Relaxed structures: Ca6NiAs2

Films of Ca6NiAs2 with (10-10) faces were cut to different thicknesses. Each has the bulk's composition, and bare surfaces. Indices refer to the conventional cell of the ordered crystal (P-62m). The in-plane lattice was held at the bulk's, and all atoms relaxed.

Ca6NiAs2 (P-62m), relaxed in PBEsol:
{"group": "P-62m", "cell": {"a": 7.835, "c": 4.353}, "sites": [["As", "2d", "1/3", "2/3", 0.5], ["Ca", "3f", 0, 0.413, 0], ["Ca", "3g", 0, 0.7478, 0.5], ["Ni", "1a", 0, 0, 0]]}

The (10-10) surface of Ca6NiAs2 (P-62m), 6.8 Å film, relaxed in r2SCAN:
9
Lattice="7.9036 0 0 0 4.4142 0 0 0 18.6286" pbc="T T F"
Ca 1.728 0 6.421
As 0.137 2.207 7.271
Ca 5.133 2.207 7.324
Ni 4.163 0 9.314
Ca 7.242 0 9.314
Ca 2.262 2.207 9.314
Ca 5.133 2.207 11.304
As 0.137 2.207 11.357
Ca 1.728 0 12.207

The (10-10) surface of Ca6NiAs2 (P-62m), 6.8 Å film, relaxed in PBEsol:
9
Lattice="7.8353 0 0 0 4.3531 0 0 0 18.6286" pbc="T T F"
Ca 1.755 0 6.484
As 0.129 2.177 7.278
Ca 5.075 2.177 7.377
Ni 4.1 0 9.314
Ca 7.186 0 9.314
Ca 2.22 2.177 9.314
Ca 5.075 2.177 11.252
As 0.129 2.177 11.35
Ca 1.755 0 12.145

The (10-10) surface of Ca6NiAs2 (P-62m), 13.6 Å film, relaxed in r2SCAN:
18
Lattice="7.9036 0 0 0 4.4142 0 0 0 25.4211" pbc="T T F"
Ca 1.649 0 6.546
Ca 5.008 2.207 7.279
As 7.881 2.207 7.346
Ni 3.983 0 9.286
Ca 2.09 2.207 9.312
Ca 7.283 0 9.371
Ca 5.087 2.207 10.927
As 0.122 2.207 11.664
Ca 2.463 0 12.13
Ca 6.415 0 13.291
As 4.074 2.207 13.757
Ca 1.135 2.207 14.494
Ni 0.032 0 16.135
Ca 3.331 0 16.05
Ca 6.042 2.207 16.109
Ca 1.056 2.207 18.142
As 3.929 2.207 18.075
Ca 5.601 0 18.875

The (10-10) surface of Ca6NiAs2 (P-62m), 13.6 Å film, relaxed in PBEsol:
18
Lattice="7.8353 0 0 0 4.3531 0 0 0 25.4211" pbc="T T F"
Ca 1.68 0 6.625
Ca 4.959 2.177 7.339
As 7.819 2.177 7.39
Ni 3.947 0 9.278
Ca 7.209 0 9.396
Ca 2.07 2.177 9.354
Ca 5.031 2.177 10.932
As 0.111 2.177 11.672
Ca 2.432 0 12.139
Ca 6.35 0 13.282
As 4.028 2.177 13.749
Ca 1.114 2.177 14.489
Ca 3.292 0 16.025
Ni 0.029 0 16.143
Ca 5.988 2.177 16.067
As 3.901 2.177 18.031
Ca 1.042 2.177 18.082
Ca 5.598 0 18.796

The (10-10) surface of Ca6NiAs2 (P-62m), 20.4 Å film, relaxed in r2SCAN:
27
Lattice="7.9036 0 0 0 4.4142 0 0 0 32.2135" pbc="T T F"
Ca 1.597 0 6.5
Ca 4.967 2.207 7.261
As 7.841 2.207 7.302
Ni 3.945 0 9.282
Ca 7.236 0 9.346
Ca 2.049 2.207 9.274
Ca 5.038 2.207 10.929
As 0.078 2.207 11.592
Ca 2.417 0 12.113
Ca 6.359 0 13.286
As 4.042 2.207 13.79
Ca 1.088 2.207 14.39
Ni 0.089 0 16.107
Ca 3.362 0 16.107
Ca 5.987 2.207 16.107
Ca 1.088 2.207 17.823
As 4.042 2.207 18.424
Ca 6.359 0 18.927
Ca 2.417 0 20.1
As 0.078 2.207 20.622
Ca 5.038 2.207 21.285
Ni 3.945 0 22.932
Ca 7.236 0 22.868
Ca 2.049 2.207 22.94
As 7.841 2.207 24.912
Ca 4.967 2.207 24.952
Ca 1.597 0 25.714

The (10-10) surface of Ca6NiAs2 (P-62m), 20.4 Å film, relaxed in PBEsol:
27
Lattice="7.8353 0 0 0 4.3531 0 0 0 32.2135" pbc="T T F"
Ca 1.634 0 6.609
Ca 4.923 2.177 7.349
As 7.784 2.177 7.374
Ni 3.911 0 9.299
Ca 2.032 2.177 9.344
Ca 7.166 0 9.397
Ca 4.986 2.177 10.961
As 0.069 2.177 11.627
Ca 2.392 0 12.146
Ca 6.298 0 13.311
As 4 2.177 13.809
Ca 1.069 2.177 14.408
Ni 0.083 0 16.107
Ca 3.316 0 16.107
Ca 5.933 2.177 16.107
Ca 1.069 2.177 17.806
As 4 2.177 18.404
Ca 6.298 0 18.902
Ca 2.392 0 20.068
As 0.069 2.177 20.587
Ca 4.986 2.177 21.252
Ca 7.166 0 22.816
Ni 3.911 0 22.915
Ca 2.032 2.177 22.87
As 7.784 2.177 24.84
Ca 4.923 2.177 24.864
Ca 1.634 0 25.605
